Relaxed structures: MnSe

One point defect at a time was put into MnSe: Se vacancy; Mn vacancy; Mn interstitial. The perfect cell has 28 atoms. Its lattice was held, and the atoms relaxed.

A neutral Se vacancy in MnSe (R-3m), 28-atom cell, spin-polarized, relaxed in PBE:
{"group": "R3", "cell": {"a": 10.115, "c": 18.643}, "sites": [["Mn", "3a", 0, 0, 0.0092], ["Mn", "3a", 0, 0, 0.5065], ["Mn", "9b", 0.0494, 0.2487, 0.6786], ["Mn", "9b", 0.0525, 0.2584, 0.1656], ["Mn", "9b", 0.1429, 0.7203, 0.5], ["Mn", "9b", 0.182, 0.142, 0.2998], ["Se", "3a", 0, 0, 0.7524], ["Se", "9b", 0.0458, 0.2361, 0.921], ["Se", "9b", 0.0483, 0.2258, 0.4135], ["Se", "9b", 0.1428, 0.7204, 0.2538], ["Se", "9b", 0.1553, 0.7229, 0.7616]]}

A neutral Mn interstitial in MnSe (R-3m), 28-atom cell, spin-polarized, relaxed in PBE:
{"group": "R3", "cell": {"a": 10.115, "c": 18.643}, "sites": [["Mn", "3a", 0, 0, 0.357], ["Mn", "3a", 0, 0, 0.7311], ["Mn", "3a", 0, 0, 0.8711], ["Mn", "9b", 0.0425, 0.2346, 0.0231], ["Mn", "9b", 0.0533, 0.2427, 0.524], ["Mn", "9b", 0.1302, 0.7262, 0.3538], ["Mn", "9b", 0.1373, 0.704, 0.857], ["Se", "3a", 0, 0, 0.106], ["Se", "3a", 0, 0, 0.6013], ["Se", "9b", 0.0413, 0.2345, 0.2727], ["Se", "9b", 0.0512, 0.2475, 0.7761], ["Se", "9b", 0.1391, 0.7125, 0.6078], ["Se", "9b", 0.147, 0.7177, 0.1073]]}
